Relaxed structures: Pd2AuTe6

In Pd2AuTe6, every Pd atom was replaced by Ni, Cu or Pt. Each began in the structure of Pd2AuTe6, and the atoms and the lattice relaxed within its symmetry.

Pd2AuTe6 (P-31m), relaxed in LDA (GPAW):
{"group": "P-31m", "cell": {"a": 7.01, "c": 5.015}, "sites": [["Au", "1a", 0, 0, 0], ["Pd", "2c", "1/3", "2/3", 0], ["Te", "6k", 0, 0.3445, 0.275]]}

Pd2AuTe6 (P-31m), relaxed in OFR2 (VASP):
{"group": "P-31m", "cell": {"a": 7.074, "c": 5.109}, "sites": [["Au", "1a", 0, 0, 0], ["Pd", "2c", "1/3", "2/3", 0], ["Te", "6k", 0, 0.3441, 0.2743]]}

Pd2AuTe6 (P-31m), relaxed in HSE06 (our DFT code):
{"group": "P-31m", "cell": {"a": 7.12, "c": 5.09}, "sites": [["Au", "1a", 0, 0, 0], ["Pd", "2c", "1/3", "2/3", 0], ["Te", "6k", 0, 0.3456, 0.2721]]}

Pd2AuTe6 (P-31m), relaxed in HISS+SOC (our DFT code):
{"group": "P-31m", "cell": {"a": 7.096, "c": 5.131}, "sites": [["Au", "1a", 0, 0, 0], ["Pd", "2c", "1/3", "2/3", 0], ["Te", "6k", 0, 0.3451, 0.2688]]}

Ni2AuTe6 (P-31m), relaxed in PBEsol (our DFT code):
{"group": "P-31m", "cell": {"a": 6.839, "c": 5.152}, "sites": [["Au", "1a", 0, 0, 0], ["Ni", "2c", "1/3", "2/3", 0], ["Te", "6k", 0, 0.3563, 0.2607]]}

Ni2AuTe6 (P-31m), relaxed in LDA (GPAW):
{"group": "P-31m", "cell": {"a": 6.778, "c": 5.082}, "sites": [["Au", "1a", 0, 0, 0], ["Ni", "2c", "1/3", "2/3", 0], ["Te", "6k", 0, 0.3566, 0.2616]]}

Ni2AuTe6 (P-31m), relaxed in OFR2 (VASP):
{"group": "P-31m", "cell": {"a": 6.845, "c": 5.2}, "sites": [["Au", "1a", 0, 0, 0], ["Ni", "2c", "1/3", "2/3", 0], ["Te", "6k", 0, 0.3561, 0.26]]}

Ni2AuTe6 (P-31m), relaxed in HSE06 (our DFT code):
{"group": "P-31m", "cell": {"a": 6.884, "c": 5.218}, "sites": [["Au", "1a", 0, 0, 0], ["Ni", "2c", "1/3", "2/3", 0], ["Te", "6k", 0, 0.3579, 0.2567]]}

Ni2AuTe6 (P-31m), relaxed in HISS+SOC (our DFT code):
{"group": "P-31m", "cell": {"a": 6.847, "c": 5.277}, "sites": [["Au", "1a", 0, 0, 0], ["Ni", "2c", "1/3", "2/3", 0], ["Te", "6k", 0, 0.3577, 0.2528]]}

Cu2AuTe6 (P-31m), relaxed in PBEsol (our DFT code):
{"group": "P-31m", "cell": {"a": 6.971, "c": 5.06}, "sites": [["Au", "1a", 0, 0, 0], ["Cu", "2c", "1/3", "2/3", 0], ["Te", "6k", 0, 0.3456, 0.2783]]}

Cu2AuTe6 (P-31m), relaxed in LDA (GPAW):
{"group": "P-31m", "cell": {"a": 6.902, "c": 5.021}, "sites": [["Au", "1a", 0, 0, 0], ["Cu", "2c", "1/3", "2/3", 0], ["Te", "6k", 0, 0.3459, 0.2784]]}

Cu2AuTe6 (P-31m), relaxed in OFR2 (VASP):
{"group": "P-31m", "cell": {"a": 6.979, "c": 5.087}, "sites": [["Au", "1a", 0, 0, 0], ["Cu", "2c", "1/3", "2/3", 0], ["Te", "6k", 0, 0.3453, 0.2786]]}

Cu2AuTe6 (P-31m), relaxed in HSE06 (our DFT code):
{"group": "P-31m", "cell": {"a": 7.047, "c": 5.064}, "sites": [["Au", "1a", 0, 0, 0], ["Cu", "2c", "1/3", "2/3", 0], ["Te", "6k", 0, 0.3449, 0.2799]]}

Cu2AuTe6 (P-31m), relaxed in HISS+SOC (our DFT code):
{"group": "P-31m", "cell": {"a": 7.034, "c": 5.076}, "sites": [["Au", "1a", 0, 0, 0], ["Cu", "2c", "1/3", "2/3", 0], ["Te", "6k", 0, 0.3433, 0.279]]}

Pt2AuTe6 (P-31m), relaxed in PBEsol (our DFT code):
{"group": "P-31m", "cell": {"a": 7.085, "c": 5.098}, "sites": [["Au", "1a", 0, 0, 0], ["Pt", "2c", "1/3", "2/3", 0], ["Te", "6k", 0, 0.3449, 0.2706]]}

Pt2AuTe6 (P-31m), relaxed in LDA (GPAW):
{"group": "P-31m", "cell": {"a": 7.022, "c": 5.047}, "sites": [["Au", "1a", 0, 0, 0], ["Pt", "2c", "1/3", "2/3", 0], ["Te", "6k", 0, 0.3449, 0.2716]]}

Pt2AuTe6 (P-31m), relaxed in OFR2 (VASP):
{"group": "P-31m", "cell": {"a": 7.075, "c": 5.159}, "sites": [["Au", "1a", 0, 0, 0], ["Pt", "2c", "1/3", "2/3", 0], ["Te", "6k", 0, 0.3452, 0.2693]]}

Pt2AuTe6 (P-31m), relaxed in HSE06 (our DFT code):
{"group": "P-31m", "cell": {"a": 7.109, "c": 5.198}, "sites": [["Au", "1a", 0, 0, 0], ["Pt", "2c", "1/3", "2/3", 0], ["Te", "6k", 0, 0.347, 0.2637]]}

Pt2AuTe6 (P-31m), relaxed in HISS+SOC (our DFT code):
{"group": "P-31m", "cell": {"a": 7.069, "c": 5.294}, "sites": [["Au", "1a", 0, 0, 0], ["Pt", "2c", "1/3", "2/3", 0], ["Te", "6k", 0, 0.347, 0.2582]]}

Cu2AuTe6 (P-31m), held on the lattice of Pd2AuTe6, relaxed in r2SCAN (our DFT code):
{"group": "P-31m", "cell": {"a": 7.131, "c": 5.186}, "sites": [["Au", "1a", 0, 0, 0], ["Cu", "2c", "1/3", "2/3", 0], ["Te", "6k", 0, 0.3455, 0.2751]]}

Cu2AuTe6 (P-31m), held on the lattice of Pd2AuTe6, relaxed in PBEsol (our DFT code):
{"group": "P-31m", "cell": {"a": 7.078, "c": 5.057}, "sites": [["Au", "1a", 0, 0, 0], ["Cu", "2c", "1/3", "2/3", 0], ["Te", "6k", 0, 0.3457, 0.2763]]}

Cu2AuTe6 (P-31m), held on the lattice of Pd2AuTe6, relaxed in LDA (GPAW):
{"group": "P-31m", "cell": {"a": 7.01, "c": 5.016}, "sites": [["Au", "1a", 0, 0, 0], ["Cu", "2c", "1/3", "2/3", 0], ["Te", "6k", 0, 0.3459, 0.2764]]}

Cu2AuTe6 (P-31m), held on the lattice of Pd2AuTe6, relaxed in OFR2 (VASP):
{"group": "P-31m", "cell": {"a": 7.074, "c": 5.108}, "sites": [["Au", "1a", 0, 0, 0], ["Cu", "2c", "1/3", "2/3", 0], ["Te", "6k", 0, 0.3454, 0.2766]]}

Cu2AuTe6 (P-31m), held on the lattice of Pd2AuTe6, relaxed in HSE06 (our DFT code):
{"group": "P-31m", "cell": {"a": 7.12, "c": 5.091}, "sites": [["Au", "1a", 0, 0, 0], ["Cu", "2c", "1/3", "2/3", 0], ["Te", "6k", 0, 0.345, 0.2785]]}

Cu2AuTe6 (P-31m), held on the lattice of Pd2AuTe6, relaxed in HISS+SOC (our DFT code):
{"group": "P-31m", "cell": {"a": 7.096, "c": 5.13}, "sites": [["Au", "1a", 0, 0, 0], ["Cu", "2c", "1/3", "2/3", 0], ["Te", "6k", 0, 0.3429, 0.2775]]}
